Relaxed structures: TaNbO5

In TaNbO5, every Nb atom was replaced by V or Sb. Each began in the structure of TaNbO5, and the atoms and the lattice relaxed within its symmetry.

TaNbO5 (C2/m), unstable to distortion according to a learned potential, relaxed in PBE (VASP):
{"group": "C2/m", "cell": {"a": 7.724, "b": 7.77, "c": 6.847, "beta": 106.1}, "sites": [["Nb", "4i", 0.0717, 0, 0.7893], ["O", "2c", 0, 0, 0.5], ["O", "2d", 0, 0.5, 0.5], ["O", "4i", 0.1564, 0.5, 0.1282], ["O", "4i", 0.1575, 0, 0.1329], ["O", "8j", 0.0764, 0.2485, 0.7967], ["Ta", "4i", 0.0737, 0.5, 0.792]]}

TaVO5 (C2/m), unstable to distortion according to a learned potential, relaxed in PBE (VASP):
{"group": "C2/m", "cell": {"a": 7.615, "b": 7.437, "c": 6.699, "beta": 103.4}, "sites": [["O", "2c", 0, 0, 0.5], ["O", "2d", 0, 0.5, 0.5], ["O", "4i", 0.1493, 0, 0.1635], ["O", "4i", 0.1543, 0.5, 0.1224], ["O", "8j", 0.095, 0.2366, 0.7987], ["Ta", "4i", 0.0734, 0.5, 0.7961], ["V", "4i", 0.0561, 0, 0.7704]]}

TaVO5 (C2/m), held on the lattice of TaNbO5, relaxed in PBE (VASP):
{"group": "C2/m", "cell": {"a": 7.724, "b": 7.77, "c": 6.847, "beta": 106.1}, "sites": [["O", "2c", 0, 0, 0.5], ["O", "2d", 0, 0.5, 0.5], ["O", "4i", 0.1577, 0.5, 0.1204], ["O", "4i", 0.158, 0, 0.1706], ["O", "8j", 0.0768, 0.2362, 0.7945], ["Ta", "4i", 0.0686, 0.5, 0.7965], ["V", "4i", 0.0489, 0, 0.7693]]}
